Relaxed structures: Na2MnCoAs2

One point defect at a time was put into Na2MnCoAs2: Mn vacancy; Co vacancy. The perfect cell has 24 atoms. Its lattice was held, and the atoms relaxed.

Na2MnCoAs2 (P-4m2), spin-polarized, relaxed in PBEsol (VASP) (doubtful):
{"group": "P-4m2", "cell": {"a": 3.886, "c": 6.995}, "sites": [["As", "2g", 0, 0.5, 0.6943], ["Co", "1d", 0, 0, 0.5], ["Mn", "1c", 0.5, 0.5, 0.5], ["Na", "2g", 0, 0.5, 0.1497]]}

A neutral Mn vacancy in Na2MnCoAs2 (P-4m2), 24-atom cell, spin-polarized, relaxed in PBEsol (VASP) (doubtful):
{"group": "I-4m2", "cell": {"a": 7.773, "c": 13.99}, "sites": [["As", "8i", 0, 0.251, 0.6499], ["As", "8i", 0, 0.2541, 0.1704], ["Co", "8h", 0.2419, 0.2581, 0.75], ["Mn", "2d", 0, 0.5, 0.75], ["Mn", "4e", 0, 0, 0.2542], ["Na", "8i", 0, 0.2416, 0.9226], ["Na", "8i", 0, 0.2607, 0.4184]]}

A neutral Co vacancy in Na2MnCoAs2 (P-4m2), 24-atom cell, spin-polarized, relaxed in PBEsol (VASP) (doubtful):
{"group": "I-4m2", "cell": {"a": 7.773, "c": 13.99}, "sites": [["As", "8i", 0, 0.2475, 0.6003], ["As", "8i", 0, 0.255, 0.0945], ["Co", "2b", 0, 0, 0.5], ["Co", "4f", 0, 0.5, 0.5019], ["Mn", "8g", 0.2461, 0.2461, 0.5], ["Na", "8i", 0, 0.2439, 0.8282], ["Na", "8i", 0, 0.2539, 0.3215]]}
